CdSnSiGeO7 (P1)

CdSnSiGeO7 was built from CdSnGe2O7 (C2; itself made from In2Si2O7 by substitution) by replacing 50% of the Ge by Si in an ordered pattern.

We optimised the atoms and lattice with plane-wave PBE in VASP. We then ran the hybrid HSE03 (VASP) on the result. For comparison we relaxed it with the machine-learned potential MACE-MPA-0.

Computing times, on virtual CPUs of a shared server
Method | k-points | One run
PBE (VASP) | 5×5×5 | 4.9 min on 2 CPUs
r2SCAN (VASP) | 5×5×5 | 3.4 min on 8 CPUs
HSE03 (VASP) | 3×3×3 | 7.3 min on 12 CPUs
MACE-MPA-0 | n/a | under 1 s on 1 CPU
One run is the wall time to compute the 11-atom cell from scratch, at fixed geometry with those k-points, plus any analysis of its bands, orbitals and charges, which differs between methods.

Property | Method and value
Band gap (eV) | PBE gives 2.10, HSE03 gives 3.55
Formation energy (eV/atom) | PBE gives −1.855, MACE-MPA-0 gives −2.025
Volume per atom (Å³) | PBE gives 12.93, MACE-MPA-0 gives 12.89
Bulk modulus (GPa) | MACE-MPA-0 gives 134
Harmonic-mean electron mass (m_e) | PBE gives 0.291

In PBE the gap is indirect; the valence edge is mainly O p; the conduction edge is mainly O s and Sn s.

At 0 K, MACE-MPA-0 finds no imaginary vibration in a supercell of 22 atoms.

data_CdSnSiGeO7
_symmetry_space_group_name_H-M 'P1'
_symmetry_Int_Tables_number 1
_cell_length_a 4.812
_cell_length_b 5.547
_cell_length_c 5.604
_cell_angle_alpha 102.68
_cell_angle_beta 97.06
_cell_angle_gamma 98.81
loop_
_atom_site_label
_atom_site_fract_x
_atom_site_fract_y
_atom_site_fract_z
O1 0.2311 0.3658 0.023
O2 0.7412 0.9933 0.6719
O3 0.7963 0.598 0.8802
O4 0.1895 0.1038 0.4193
O5 0.4801 0.9139 0.0607
O6 0.7407 0.3945 0.3748
O7 0.2919 0.6157 0.6118
Si1 0.5827 0.784 0.7972
Ge1 0.4126 0.2095 0.2167
Cd1 0.0411 0.6963 0.2685
Sn1 0.9928 0.3253 0.676